Relaxed structures: WMoB4

Biaxial strain was applied to WMoB4 in the (0001) plane. Positive strain is tensile. The atoms and the rest of the lattice relaxed, so that the only stress is the imposed one.

WMoB4 (P-3m1), relaxed in PBEsol (VASP):
{"group": "P-3m1", "cell": {"a": 3.002, "c": 27.837}, "sites": [["B", "2c", 0, 0, 0.1246], ["B", "2c", 0, 0, 0.3746], ["B", "2d", "1/3", "2/3", 0.2609], ["B", "2d", "1/3", "2/3", 0.3747], ["B", "2d", "1/3", "2/3", 0.4883], ["B", "2d", "1/3", "2/3", 0.7622], ["B", "2d", "1/3", "2/3", 0.8753], ["B", "2d", "1/3", "2/3", 0.9885], ["Mo", "2d", "1/3", "2/3", 0.0681], ["Mo", "2d", "1/3", "2/3", 0.1813], ["W", "2d", "1/3", "2/3", 0.5679], ["W", "2d", "1/3", "2/3", 0.6828]]}

WMoB4 (P-3m1), -1.2% biaxial strain in the (0001) plane, relaxed in PBEsol (VASP):
{"group": "P-3m1", "cell": {"a": 2.966, "c": 28.003}, "sites": [["B", "2c", 0, 0, 0.1246], ["B", "2c", 0, 0, 0.3746], ["B", "2d", "1/3", "2/3", 0.2607], ["B", "2d", "1/3", "2/3", 0.3746], ["B", "2d", "1/3", "2/3", 0.4885], ["B", "2d", "1/3", "2/3", 0.7621], ["B", "2d", "1/3", "2/3", 0.8754], ["B", "2d", "1/3", "2/3", 0.9887], ["Mo", "2d", "1/3", "2/3", 0.0678], ["Mo", "2d", "1/3", "2/3", 0.1815], ["W", "2d", "1/3", "2/3", 0.5676], ["W", "2d", "1/3", "2/3", 0.6831]]}

WMoB4 (P-3m1), +1.2% biaxial strain in the (0001) plane, relaxed in PBEsol (VASP):
{"group": "P-3m1", "cell": {"a": 3.038, "c": 27.68}, "sites": [["B", "2c", 0, 0, 0.1246], ["B", "2c", 0, 0, 0.3746], ["B", "2d", "1/3", "2/3", 0.2611], ["B", "2d", "1/3", "2/3", 0.3747], ["B", "2d", "1/3", "2/3", 0.4881], ["B", "2d", "1/3", "2/3", 0.7623], ["B", "2d", "1/3", "2/3", 0.8753], ["B", "2d", "1/3", "2/3", 0.9884], ["Mo", "2d", "1/3", "2/3", 0.0684], ["Mo", "2d", "1/3", "2/3", 0.181], ["W", "2d", "1/3", "2/3", 0.5682], ["W", "2d", "1/3", "2/3", 0.6824]]}

WMoB4 (P-3m1), +2.4% biaxial strain in the (0001) plane, relaxed in PBEsol (VASP):
{"group": "P-3m1", "cell": {"a": 3.074, "c": 27.522}, "sites": [["B", "2c", 0, 0, 0.1246], ["B", "2c", 0, 0, 0.3746], ["B", "2d", "1/3", "2/3", 0.2614], ["B", "2d", "1/3", "2/3", 0.3747], ["B", "2d", "1/3", "2/3", 0.4879], ["B", "2d", "1/3", "2/3", 0.7625], ["B", "2d", "1/3", "2/3", 0.8753], ["B", "2d", "1/3", "2/3", 0.9883], ["Mo", "2d", "1/3", "2/3", 0.0687], ["Mo", "2d", "1/3", "2/3", 0.1807], ["W", "2d", "1/3", "2/3", 0.5685], ["W", "2d", "1/3", "2/3", 0.6821]]}

WMoB4 (P-3m1), +2.4% biaxial strain in the (0001) plane, other dimensions held, relaxed in PBEsol (VASP):
{"group": "P-3m1", "cell": {"a": 3.074, "c": 27.836}, "sites": [["B", "2c", 0, 0, 0.1247], ["B", "2c", 0, 0, 0.3747], ["B", "2d", "1/3", "2/3", 0.2613], ["B", "2d", "1/3", "2/3", 0.3747], ["B", "2d", "1/3", "2/3", 0.4881], ["B", "2d", "1/3", "2/3", 0.7622], ["B", "2d", "1/3", "2/3", 0.8753], ["B", "2d", "1/3", "2/3", 0.9885], ["Mo", "2d", "1/3", "2/3", 0.0685], ["Mo", "2d", "1/3", "2/3", 0.181], ["W", "2d", "1/3", "2/3", 0.5683], ["W", "2d", "1/3", "2/3", 0.6822]]}
